Relaxed structures: In2GaAlSb4

In In2GaAlSb4, one In atom in 8 was replaced by Mg or Zn. All runs used one cell of 32 atoms, in which the atoms and the lattice relaxed.

Mg substituting for In in In2GaAlSb4 (Amm2), 1 in 8, relaxed in r2SCAN (VASP):
32
Lattice="8.9508 0 0 -4.4754 8.9646 -0.0008 0 -0.0012 12.75" pbc="T T T"
Al -2.222 4.498 0.014
Al 2.222 4.498 0.014
Ga -2.222 8.944 0.02
Ga 2.222 8.944 0.02
Sb 2.239 2.233 1.493
Sb 6.712 2.233 1.493
Sb -2.283 6.728 1.491
Sb 2.283 6.728 1.491
In 0 6.73 3.125
In 0 2.22 3.222
In 4.475 2.252 3.225
Mg 4.475 6.75 3.194
Sb 0 4.505 4.874
Sb 4.475 4.531 4.865
Sb 0 8.942 4.88
Sb 4.475 8.934 4.886
Al 2.223 0.005 6.366
Al 6.728 0.005 6.366
Ga 2.258 4.465 6.355
Ga 6.693 4.465 6.355
Sb -2.238 6.709 7.85
Sb 2.238 6.709 7.85
Sb 2.24 2.246 7.861
Sb 6.711 2.246 7.861
In 0 2.226 9.561
In 4.475 2.264 9.566
In 0 6.718 9.564
In 4.475 6.72 9.569
Sb 0 4.468 11.249
Sb 0 -0.001 11.278
Sb 4.475 0.012 11.25
Sb 4.475 4.486 11.279

Mg substituting for In in In2GaAlSb4 (Amm2), 1 in 8, relaxed in PBEsol (VASP):
32
Lattice="8.9166 0 0 -4.4583 8.9302 0.0013 0 0.0018 12.684" pbc="T T T"
Al -2.21 4.479 0.017
Al 2.21 4.479 0.017
Ga -2.211 8.912 0.017
Ga 2.211 8.912 0.017
Sb 2.23 2.221 1.489
Sb 6.686 2.221 1.489
Sb -2.273 6.705 1.483
Sb 2.273 6.705 1.483
In 0 6.701 3.107
In 0 2.215 3.206
In 4.458 2.245 3.21
Mg 4.458 6.723 3.18
Sb 0 4.49 4.85
Sb 4.458 4.512 4.844
Sb 0 8.905 4.849
Sb 4.458 8.903 4.862
Al 2.217 0.01 6.334
Al 6.7 0.01 6.334
Ga 2.247 4.452 6.327
Ga 6.67 4.452 6.327
Sb 2.232 2.243 7.825
Sb 6.684 2.243 7.825
Sb -2.23 6.685 7.813
Sb 2.23 6.685 7.813
In 0 2.212 9.51
In 4.458 2.262 9.518
In 0 6.694 9.516
In 4.458 6.697 9.521
Sb 4.458 0.016 11.187
Sb 0 4.448 11.183
Sb 4.458 4.473 11.223
Sb 4.458 8.928 11.222

Zn substituting for In in In2GaAlSb4 (Amm2), 1 in 8, relaxed in r2SCAN (VASP):
32
Lattice="8.9255 0 0 -4.4628 8.9396 0.0031 0 0.0044 12.6623" pbc="T T T"
Al -2.239 4.501 0.048
Al 2.239 4.501 0.048
Ga -2.24 8.903 0.058
Ga 2.24 8.903 0.058
Sb 2.23 2.226 1.487
Sb 6.695 2.226 1.487
Sb -2.355 6.708 1.574
Sb 2.355 6.708 1.574
In 0 6.711 3.109
In 0 2.195 3.206
In 4.463 2.263 3.201
Zn 4.463 6.716 3.168
Sb 4.463 4.604 4.744
Sb 0 4.483 4.841
Sb 4.463 8.808 4.759
Sb 0 8.929 4.846
Ga 2.271 4.483 6.285
Ga 6.654 4.483 6.285
Al -2.267 8.939 6.29
Al 2.267 8.939 6.29
Sb 2.233 2.249 7.776
Sb 6.693 2.249 7.776
Sb -2.233 6.701 7.793
Sb 2.233 6.701 7.793
In 4.463 2.221 9.498
In 0 2.261 9.495
In 0 6.706 9.505
In 4.463 6.707 9.509
Sb 0 0.014 11.196
Sb 0 4.485 11.216
Sb 4.463 4.463 11.194
Sb 0 8.93 11.222

Zn substituting for In in In2GaAlSb4 (Amm2), 1 in 8, relaxed in PBEsol (VASP):
32
Lattice="8.8914 0 0 -4.4457 8.9051 0.0038 0 0.0054 12.5909" pbc="T T T"
Al -2.231 4.485 0.051
Al 2.231 4.485 0.051
Ga -2.232 8.863 0.058
Ga 2.232 8.863 0.058
Sb 2.222 2.213 1.479
Sb 6.67 2.213 1.479
Sb -2.354 6.683 1.576
Sb 2.354 6.683 1.576
In 0 6.687 3.087
In 0 2.192 3.187
In 4.446 2.257 3.183
Zn 4.446 6.696 3.157
Sb 4.446 4.593 4.711
Sb 4.446 8.775 4.726
Sb 0 4.469 4.812
Sb 0 8.895 4.816
Ga 2.263 4.462 6.246
Ga 6.628 4.462 6.246
Al 2.186 0.002 6.253
Al 6.705 0.002 6.253
Sb 2.224 2.243 7.736
Sb 6.667 2.243 7.736
Sb -2.224 6.672 7.748
Sb 2.224 6.672 7.748
In 4.446 2.21 9.447
In 0 2.254 9.445
In 0 6.682 9.449
In 4.446 6.682 9.453
Sb 0 0.013 11.132
Sb 4.446 4.447 11.128
Sb 0 4.47 11.152
Sb 0 8.894 11.161
